Relaxed structures: MgZr3Rh4

One point defect at a time was put into MgZr3Rh4: Mg vacancy; Mg-on-Rh antisite (14-fold site). The perfect cell has 32 atoms. Its lattice was held, and the atoms relaxed.

MgZr3Rh4 (R-3m), relaxed in PBEsol:
{"group": "R-3m", "cell": {"a": 4.561, "c": 22.288}, "sites": [["Mg", "3a", 0, 0, 0], ["Rh", "6c", 0, 0, 0.1281], ["Rh", "6c", 0, 0, 0.3783], ["Zr", "3b", 0, 0, 0.5], ["Zr", "6c", 0, 0, 0.2548]]}

A neutral Mg vacancy in MgZr3Rh4 (R-3m), 32-atom cell, relaxed in r2SCAN:
{"group": "R-3m", "cell": {"a": 9.19, "c": 22.472}, "sites": [["Mg", "9e", 0, 0.5, 0], ["Rh", "6c", 0, 0, 0.1313], ["Rh", "6c", 0, 0, 0.3796], ["Rh", "18h", 0.0031, 0.5016, 0.1285], ["Rh", "18h", 0.0076, 0.5038, 0.3795], ["Zr", "3b", 0, 0, 0.5], ["Zr", "6c", 0, 0, 0.2552], ["Zr", "9d", 0, 0.5, 0.5], ["Zr", "18h", 0.0086, 0.5043, 0.7429]]}

A neutral Mg vacancy in MgZr3Rh4 (R-3m), 32-atom cell, relaxed in PBEsol:
{"group": "R-3m", "cell": {"a": 9.122, "c": 22.288}, "sites": [["Mg", "9e", 0, 0.5, 0], ["Rh", "6c", 0, 0, 0.1313], ["Rh", "6c", 0, 0, 0.3795], ["Rh", "18h", 0.0032, 0.5016, 0.1283], ["Rh", "18h", 0.0064, 0.5032, 0.379], ["Zr", "3b", 0, 0, 0.5], ["Zr", "6c", 0, 0, 0.2553], ["Zr", "9d", 0, 0.5, 0.5], ["Zr", "18h", 0.0086, 0.5043, 0.7433]]}

A neutral Mg-on-Rh antisite (14-fold site) in MgZr3Rh4 (R-3m), 32-atom cell, relaxed in r2SCAN:
{"group": "R3m", "cell": {"a": 9.19, "c": 22.472}, "sites": [["Mg", "3a", 0, 0, 0.122], ["Mg", "3a", 0, 0, 0.9962], ["Mg", "9b", 0.1674, 0.3347, 0.3331], ["Rh", "3a", 0, 0, 0.3774], ["Rh", "3a", 0, 0, 0.6214], ["Rh", "3a", 0, 0, 0.8692], ["Rh", "9b", 0.0007, 0.5004, 0.6218], ["Rh", "9b", 0.0039, 0.5019, 0.1296], ["Rh", "9b", 0.0077, 0.5038, 0.8706], ["Rh", "9b", 0.1681, 0.3361, 0.7137], ["Zr", "3a", 0, 0, 0.2561], ["Zr", "3a", 0, 0, 0.5013], ["Zr", "3a", 0, 0, 0.7443], ["Zr", "9b", 0.0007, 0.5003, 0.2563], ["Zr", "9b", 0.0069, 0.5035, 0.5012], ["Zr", "9b", 0.1711, 0.3422, 0.0777]]}

A neutral Mg-on-Rh antisite (14-fold site) in MgZr3Rh4 (R-3m), 32-atom cell, relaxed in PBEsol:
{"group": "R3m", "cell": {"a": 9.122, "c": 22.288}, "sites": [["Mg", "3a", 0, 0, 0.1216], ["Mg", "3a", 0, 0, 0.996], ["Mg", "9b", 0.1675, 0.335, 0.3332], ["Rh", "3a", 0, 0, 0.3766], ["Rh", "3a", 0, 0, 0.6224], ["Rh", "3a", 0, 0, 0.8699], ["Rh", "9b", 0.0026, 0.5013, 0.1292], ["Rh", "9b", 0.0062, 0.5031, 0.871], ["Rh", "9b", 0.1667, 0.3334, 0.9556], ["Rh", "9b", 0.1684, 0.3369, 0.7132], ["Zr", "3a", 0, 0, 0.2555], ["Zr", "3a", 0, 0, 0.5015], ["Zr", "3a", 0, 0, 0.7446], ["Zr", "9b", 0.0009, 0.5005, 0.2559], ["Zr", "9b", 0.0068, 0.5034, 0.5012], ["Zr", "9b", 0.1714, 0.3429, 0.0781]]}
